Relaxed structures: Fe3Pt

Biaxial strain was applied to Fe3Pt in the (111) plane. Positive strain is tensile. The atoms and the rest of the lattice relaxed, so that the only stress is the imposed one.

Fe3Pt (Pm-3m), spin-polarized, relaxed in r2SCAN (VASP):
{"group": "Pm-3m", "cell": {"a": 3.743}, "sites": [["Fe", "3c", 0, 0.5, 0.5], ["Pt", "1a", 0, 0, 0]]}

Fe3Pt (Pm-3m), spin-polarized, relaxed in OFR2 (VASP):
{"group": "Pm-3m", "cell": {"a": 3.695}, "sites": [["Fe", "3c", 0, 0.5, 0.5], ["Pt", "1a", 0, 0, 0]]}

Fe3Pt (Pm-3m), -0.5% biaxial strain in the (111) plane, spin-polarized, relaxed in r2SCAN (VASP):
{"group": "R-3m", "cell": {"a": 5.266, "c": 6.561}, "sites": [["Fe", "9e", 0, 0.5, 0], ["Pt", "3a", 0, 0, 0]]}

Fe3Pt (Pm-3m), -0.5% biaxial strain in the (111) plane, spin-polarized, relaxed in PBEsol (Quantum ESPRESSO):
{"group": "R-3m", "cell": {"a": 5.175, "c": 6.395}, "sites": [["Fe", "9e", 0, 0.5, 0], ["Pt", "3a", 0, 0, 0]]}

Fe3Pt (Pm-3m), -0.5% biaxial strain in the (111) plane, spin-polarized, relaxed in OFR2 (VASP):
{"group": "R-3m", "cell": {"a": 5.199, "c": 6.472}, "sites": [["Fe", "9e", 0, 0.5, 0], ["Pt", "3a", 0, 0, 0]]}

Fe3Pt (Pm-3m), +0.5% biaxial strain in the (111) plane, spin-polarized, relaxed in r2SCAN (VASP):
{"group": "R-3m", "cell": {"a": 5.319, "c": 6.354}, "sites": [["Fe", "9e", 0, 0.5, 0], ["Pt", "3a", 0, 0, 0]]}

Fe3Pt (Pm-3m), +1% biaxial strain in the (111) plane, spin-polarized, relaxed in r2SCAN (VASP):
{"group": "R-3m", "cell": {"a": 5.346, "c": 6.314}, "sites": [["Fe", "9e", 0, 0.5, 0], ["Pt", "3a", 0, 0, 0]]}

Fe3Pt (Pm-3m), +1% biaxial strain in the (111) plane, spin-polarized, relaxed in OFR2 (VASP):
{"group": "R-3m", "cell": {"a": 5.277, "c": 6.303}, "sites": [["Fe", "9e", 0, 0.5, 0], ["Pt", "3a", 0, 0, 0]]}

Fe3Pt (Pm-3m), +1% biaxial strain in the (111) plane, other dimensions held, spin-polarized, relaxed in r2SCAN (VASP):
{"group": "R-3m", "cell": {"a": 5.346, "c": 6.482}, "sites": [["Fe", "9e", 0, 0.5, 0], ["Pt", "3a", 0, 0, 0]]}

Fe3Pt (Pm-3m), +1% biaxial strain in the (111) plane, other dimensions held, spin-polarized, relaxed in PBEsol (Quantum ESPRESSO):
{"group": "R-3m", "cell": {"a": 5.253, "c": 6.37}, "sites": [["Fe", "9e", 0, 0.5, 0], ["Pt", "3a", 0, 0, 0]]}

Fe3Pt (Pm-3m), +1% biaxial strain in the (111) plane, other dimensions held, spin-polarized, relaxed in OFR2 (VASP):
{"group": "R-3m", "cell": {"a": 5.277, "c": 6.399}, "sites": [["Fe", "9e", 0, 0.5, 0], ["Pt", "3a", 0, 0, 0]]}
